Magnetic moments of Gd2IrSi3 (P6/mmm)

The starting structure is that of Y2PdSi3 (P63/mmc), with Y replaced by Gd, and Pd replaced by Ir.

VASP relaxed the atoms and the lattice in PBE+U, with PBE PAW potentials (Si, Gd, Ir), a 520 eV cutoff, Gaussian smearing of 0.1 eV, U = 6 eV on Gd f and 4×4×3 k-points along the computed cell's own vectors. The spins are collinear and spin–orbit coupling is left out, so no moment has an orbital part. An atom's moment is the part within a sphere round it, so the atoms' moments needn't add up to the cell's. In a test, a search of spin orders like the one below ended with antiparallel spins for three in four known antiferromagnets, and with parallel ones for seven in eight ferromagnets.

Computing times, on virtual CPUs of a shared server
Method | k-points | Work | Runs | Total CPU time
PBE+U (VASP) | 4×4×3 | 1 cell of 24 atoms, relaxed | 6 | 25 h
A total includes any relaxation, mostly from another method's geometry, and further runs for band edges, spin states, other properties or references, whose cells and meshes can differ.

The PBE+U formation energy is against the pure elements, each relaxed by the same method, and has no fitted corrections. In a test on known compounds, such values lay typically 0.05 eV per atom from measured enthalpies, and over 0.18 in one case of ten. It doesn't show whether the crystal is stable against other compounds.

The crystal is hexagonal (P6/mmm). Its 24-atom cell in extended XYZ format, in Å:
24
Lattice="8.1976 0 0 -4.0988 7.0993 0 0 0 8.177" pbc="T T T"
Si 2.048 1.182 4.088
Si 2.051 5.917 4.088
Si 6.15 1.182 4.088
Si 2.051 5.917 0
Si -2.051 5.917 4.088
Si 2.048 1.182 0
Si 4.099 4.735 4.088
Si -2.051 5.917 0
Si 0 2.364 4.088
Si 6.15 1.182 0
Si 0 2.364 0
Si 4.099 4.735 0
Gd -2.049 3.55 6.133
Gd -2.049 3.55 2.044
Gd 2.049 3.55 6.133
Gd 2.049 3.55 2.044
Gd 4.099 0 6.133
Gd 4.099 0 2.044
Gd 0 0 6.133
Gd 0 0 2.044
Ir 4.099 2.366 4.088
Ir 0 4.733 4.088
Ir 0 4.733 0
Ir 4.099 2.366 0

Spin moments in μB, in the same order of atoms:
PBE+U: −0.01 −0.01 −0.01 −0.01 −0.01 −0.01 −0.01 −0.01 −0.01 −0.01 −0.01 −0.01 6.90 6.90 6.90 6.90 6.90 6.90 6.90 −6.92 −0.04 −0.04 −0.04 −0.04

Property | Method and value
Net spin moment of the 24-atom cell | PBE+U gives 42.75 μB
Formation energy | PBE+U gives −0.887 eV/atom
Volume | PBE+U gives 19.83 Å³ per atom

In PBE+U the state given has antiparallel spins that don't cancel, and no gap or one of under 0.1 eV. Its spins started with sizes of 7 μB on Gd. The crystal was first relaxed from a start with parallel spins, and two other patterns of signs were then tried at that geometry. The lower lay 3 meV per atom of Gd below the first state, so it was relaxed in its turn and is the one given. The first had parallel spins, with a net moment of 56.92 μB for this cell. So small a difference leaves the true order open. The relaxation kept the symmetry of the atoms and their starting spins. Any distortions of under 0.02 Å were then averaged out. The crystal started in the space group P63/mmc and ended in P6/mmm. That change may belong to this one state at 0 K, and need not be seen in a sample.